Trigonal YCuOSe from first principles

YCuOSe was modelled from YAgOTe (R3m; itself made from SrO by substitution) by replacing Te by Se, then replacing Ag by Cu.

Method
PBEsol: plane-wave DFT (VASP), gave the structure
MACE-MPA-0: machine-learned potential, relaxed for itself

Computing times, on virtual CPUs of a shared server
Method | k-points | One run
PBEsol (VASP) | 11×11×11 | 2.1 min on 1 CPU
MACE-MPA-0 | n/a | under 1 s on 1 CPU
One run is the wall time to compute the 4-atom cell from scratch, at fixed geometry with those k-points, plus any analysis of its bands, orbitals and charges, which differs between methods.

An atom moved by 1.0 Å as the cell relaxed, so its bonds may not be those that it was built with.

Structure
The crystal is trigonal (R3m). Its primitive cell in POSCAR format:
YCuOSe
1.0
1.9514 3.3799 0
-1.9514 3.3799 0
0 -2.2533 5.2735
O Y Cu Se
1 1 1 1
Direct
0.0464 0.0464 0.1392
0.7257 0.7257 0.1771
0.1834 0.1834 0.5502
0.5445 0.5445 0.6335

Y has 3 O at 2.26 Å; Cu has 1 O at 2.17 and 3 Se at 2.30 Å.

Properties
Property | Method and value
Band gap (eV) | PBEsol gives 0.91
Formation energy (eV/atom) | PBEsol gives −1.817, MACE-MPA-0 gives −1.809
Volume per atom (Å³) | PBEsol gives 17.39, MACE-MPA-0 gives 18.27
Bulk modulus (GPa) | MACE-MPA-0 gives 76
Harmonic-mean electron mass (m_e) | PBEsol gives 0.271
Harmonic-mean hole mass (m_e) | PBEsol gives 0.26

In PBEsol the gap is indirect; the valence edge is mainly Cu d and Se p.

Experiment
A sample of this composition has been made, with a cell that fits P4/nmm (Ueda et al., 2007).

Stability
At 0 K, MACE-MPA-0 finds no imaginary vibration in a supercell of 32 atoms.